Relaxed structures: TaMoS4

Biaxial strain was applied to TaMoS4 in the (0001) plane. Positive strain is tensile. The atoms and the rest of the lattice relaxed, so that the only stress is the imposed one.

TaMoS4 (P-6m2), -2% biaxial strain in the (0001) plane, relaxed in PBE+D3(BJ) (GPAW):
{"group": "P-6m2", "cell": {"a": 3.163, "c": 12.056}, "sites": [["Mo", "1b", 0, 0, 0.5], ["S", "2g", 0, 0, 0.1341], ["S", "2h", "1/3", "2/3", 0.3707], ["Ta", "1c", "1/3", "2/3", 0]]}

TaMoS4 (P-6m2), -1% biaxial strain in the (0001) plane, relaxed in PBE+D3(BJ) (GPAW):
{"group": "P-6m2", "cell": {"a": 3.195, "c": 12.026}, "sites": [["Mo", "1b", 0, 0, 0.5], ["S", "2g", 0, 0, 0.1334], ["S", "2h", "1/3", "2/3", 0.3713], ["Ta", "1c", "1/3", "2/3", 0]]}

TaMoS4 (P-6m2), +2% biaxial strain in the (0001) plane, other dimensions held, relaxed in PBE+D3(BJ) (GPAW):
{"group": "P-6m2", "cell": {"a": 3.292, "c": 11.994}, "sites": [["Mo", "1b", 0, 0, 0.5], ["S", "2g", 0, 0, 0.1311], ["S", "2h", "1/3", "2/3", 0.3734], ["Ta", "1c", "1/3", "2/3", 0]]}
